Relaxed structures: Mo3Ni2N

One point defect at a time was put into Mo3Ni2N: N vacancy; H interstitial. The perfect cell has 24 atoms. Its lattice was held, and the atoms relaxed.

Mo3Ni2N (P4132), relaxed in r2SCAN+SOC:
{"group": "P4_132", "cell": {"a": 6.609}, "sites": [["Mo", "12d", 0.0496, 0.875, 0.7004], ["N", "4a", 0.125, 0.625, 0.875], ["Ni", "8c", 0.0666, 0.0666, 0.0666]]}

A neutral N vacancy in Mo3Ni2N (P4132), 24-atom cell, relaxed in r2SCAN:
{"group": "R32", "cell": {"a": 9.347, "c": 11.448}, "sites": [["Mo", "9d", 0, 0.424, 0], ["Mo", "9e", 0, 0.8249, 0.5], ["Mo", "18f", 0.0622, 0.1871, 0.1119], ["N", "9e", 0, 0.2549, 0.5], ["Ni", "6c", 0, 0, 0.3096], ["Ni", "18f", 0.0433, 0.5886, 0.3968]]}

A neutral N vacancy in Mo3Ni2N (P4132), 24-atom cell, relaxed in PBEsol:
{"group": "R32", "cell": {"a": 9.299, "c": 11.389}, "sites": [["Mo", "9d", 0, 0.4236, 0], ["Mo", "9e", 0, 0.8254, 0.5], ["Mo", "18f", 0.0623, 0.1874, 0.1122], ["N", "9e", 0, 0.2549, 0.5], ["Ni", "6c", 0, 0, 0.3097], ["Ni", "18f", 0.043, 0.5878, 0.3967]]}

A neutral N vacancy in Mo3Ni2N (P4132), 24-atom cell, relaxed in r2SCAN+SOC:
{"group": "R32", "cell": {"a": 9.347, "c": 11.448}, "sites": [["Mo", "9d", 0, 0.424, 0], ["Mo", "9e", 0, 0.8249, 0.5], ["Mo", "18f", 0.0622, 0.1871, 0.112], ["N", "9e", 0, 0.2549, 0.5], ["Ni", "6c", 0, 0, 0.3097], ["Ni", "18f", 0.0433, 0.5885, 0.3968]]}

A neutral H interstitial in Mo3Ni2N (P4132), 24-atom cell, relaxed in r2SCAN:
25
Lattice="6.6093 0 0 0 6.6093 0 0 0 6.6093" pbc="T T T"
Mo 5.817 4.666 0.272
Ni 0.478 0.479 0.385
Mo 1.367 3.019 0.769
N 4.159 5.816 0.785
Mo 3.061 0.923 1.217
Ni 5.437 2.133 1.164
Mo 3.692 4.146 1.929
Ni 1.206 5.364 2.02
N 2.521 2.517 2.429
Mo 5.327 6.323 2.425
H 2.042 0 2.525
Ni 6.198 3.772 2.823
Mo 0.818 1.414 2.916
Mo 4.172 2.017 3.591
Ni 2.947 6.17 3.755
N 5.819 0.862 4.082
Mo 2.024 3.657 4.09
Ni 4.564 4.537 4.476
Mo 0.357 5.82 4.586
Mo 6.321 2.515 5.239
Ni 2.128 1.247 5.342
Mo 4.677 0.357 5.738
N 0.861 4.171 5.727
Ni 3.781 2.896 6.123
Mo 2.517 5.317 6.232

A neutral H interstitial in Mo3Ni2N (P4132), 24-atom cell, relaxed in PBEsol:
25
Lattice="6.5756 0 0 0 6.5756 0 0 0 6.5756" pbc="T T T"
Mo 5.788 4.643 0.269
Ni 0.474 0.473 0.382
Mo 1.364 3.003 0.763
N 4.142 5.787 0.778
Mo 3.046 0.914 1.219
Ni 5.408 2.12 1.16
Mo 3.67 4.129 1.917
Ni 1.203 5.328 2.004
N 2.507 2.506 2.415
Mo 5.298 6.293 2.412
H 2.018 0.007 2.514
Ni 6.166 3.75 2.812
Mo 0.815 1.413 2.904
Mo 4.15 2.004 3.57
Ni 2.938 6.14 3.734
N 5.79 0.858 4.061
Mo 2.011 3.638 4.069
Ni 4.545 4.515 4.457
Mo 0.355 5.791 4.563
Mo 6.291 2.502 5.21
Ni 2.115 1.242 5.312
Mo 4.657 0.353 5.707
N 0.857 4.15 5.698
Ni 3.76 2.883 6.094
Mo 2.505 5.288 6.204

A neutral H interstitial in Mo3Ni2N (P4132), 24-atom cell, relaxed in r2SCAN+SOC:
25
Lattice="6.6095 0 0 0 6.6095 0 0 0 6.6095" pbc="T T T"
Mo 5.817 4.666 0.272
Ni 0.478 0.479 0.385
Mo 1.367 3.019 0.77
N 4.159 5.816 0.785
Mo 3.062 0.924 1.217
Ni 5.438 2.133 1.164
Mo 3.692 4.146 1.929
Ni 1.206 5.364 2.02
N 2.521 2.517 2.429
Mo 5.327 6.323 2.424
H 2.043 0 2.523
Ni 6.198 3.771 2.824
Mo 0.819 1.413 2.916
Mo 4.172 2.017 3.592
Ni 2.947 6.171 3.754
N 5.82 0.863 4.082
Mo 2.023 3.658 4.09
Ni 4.564 4.537 4.477
Mo 0.357 5.82 4.586
Mo 6.322 2.515 5.239
Ni 2.128 1.247 5.342
Mo 4.677 0.356 5.738
N 0.861 4.171 5.727
Ni 3.781 2.897 6.123
Mo 2.517 5.317 6.233
